HfWO4 (C2/m)

HfWO4 was derived from HfTiO4 (C2/m; itself made from TiO2 by substitution) by replacing Ti by W.

The geometry is from PBE (420 eV cutoff) under symmetry constraints. Values from the machine-learned potential MACE-MPA-0 follow a separate relaxation.

Computing times, on virtual CPUs of a shared Intel Xeon (Granite Rapids) server
Method | k-points | One run
PBE | 8×8×4 | 2.3 min on 1 CPU
r2SCAN | 8×8×4 | 3.9 min on 1 CPU
HSE06 | 5×5×2 | 1.6 min on 4 CPUs
MACE-MPA-0 | n/a | under 1 s on 1 CPU
One run is the wall time to compute the 12-atom cell from scratch, at fixed geometry with those k-points, plus any analysis of its bands, orbitals and charges, which differs between methods.

The density of states is a broadened average over interpolated bands, and can be 20% or more from the value at the Fermi level itself.

Property | Method and value
Formation energy (eV/atom) | PBE gives −2.482
Volume per atom (Å³) | PBE gives 12.89, MACE-MPA-0 gives 13.98
Bulk modulus (GPa) | MACE-MPA-0 gives 143
Density of states within 0.4 eV of E_F (states/eV per atom) | PBE gives 0.31

It has no band gap in PBE, and the states at the Fermi level are mainly W d and O p.

At 0 K, MACE-MPA-0 finds no imaginary vibration in a supercell of 48 atoms.

The crystal is monoclinic, C2/m (No. 12), with a = 10.318 Å, b = 4.047 Å, c = 7.990 Å, β = 112.0°. Its sites are O 4i (0.3391, 0, 0.545), 4i (0.0976, 0, 0.678), 4i (0.3633, 0, 0.062), 4i (0.0840, 0, 0.155); W 4i (0.8510, 0, 0.051); Hf 4i (0.1219, 0, 0.423).